Relaxed structures: TiO2

A uniaxial stress strained TiO2 along [010]. Positive strain is tensile. The atoms and the rest of the lattice relaxed, so that the only stress is the imposed one.

TiO2 (Pbcn), -1% uniaxial strain along [010], relaxed in PBE (VASP):
{"group": "Pbcn", "cell": {"a": 4.6, "b": 5.52, "c": 4.94}, "sites": [["O", "8d", 0.2279, 0.1192, 0.4192], ["Ti", "4c", 0, 0.1764, 0.75]]}

TiO2 (Pbcn), -1% uniaxial strain along [010], relaxed in r2SCAN (VASP):
{"group": "Pbcn", "cell": {"a": 4.568, "b": 5.459, "c": 4.919}, "sites": [["O", "8d", 0.2278, 0.1179, 0.4192], ["Ti", "4c", 0, 0.1731, 0.75]]}

TiO2 (Pbcn), -2% uniaxial strain along [010], relaxed in PBE (VASP):
{"group": "Pbcn", "cell": {"a": 4.619, "b": 5.464, "c": 4.949}, "sites": [["O", "8d", 0.2271, 0.1189, 0.4196], ["Ti", "4c", 0, 0.1766, 0.75]]}

TiO2 (Pbcn), -2% uniaxial strain along [010], relaxed in r2SCAN (VASP):
{"group": "Pbcn", "cell": {"a": 4.589, "b": 5.404, "c": 4.927}, "sites": [["O", "8d", 0.227, 0.1176, 0.4197], ["Ti", "4c", 0, 0.1737, 0.75]]}

TiO2 (Pbcn), -3% uniaxial strain along [010], relaxed in PBE (VASP):
{"group": "Pbcn", "cell": {"a": 4.639, "b": 5.408, "c": 4.958}, "sites": [["O", "8d", 0.2264, 0.1187, 0.4201], ["Ti", "4c", 0, 0.1769, 0.75]]}

TiO2 (Pbcn), -3% uniaxial strain along [010], relaxed in r2SCAN (VASP):
{"group": "Pbcn", "cell": {"a": 4.611, "b": 5.349, "c": 4.933}, "sites": [["O", "8d", 0.2263, 0.1172, 0.4204], ["Ti", "4c", 0, 0.1747, 0.75]]}

TiO2 (Pbcn), -3% uniaxial strain along [010], other dimensions held, relaxed in PBE (VASP):
{"group": "Pbcn", "cell": {"a": 4.583, "b": 5.408, "c": 4.931}, "sites": [["O", "8d", 0.2279, 0.117, 0.4205], ["Ti", "4c", 0, 0.1764, 0.75]]}

TiO2 (Pbcn), -3% uniaxial strain along [010], other dimensions held, relaxed in r2SCAN (VASP):
{"group": "Pbcn", "cell": {"a": 4.548, "b": 5.349, "c": 4.91}, "sites": [["O", "8d", 0.2283, 0.1156, 0.4208], ["Ti", "4c", 0, 0.174, 0.75]]}
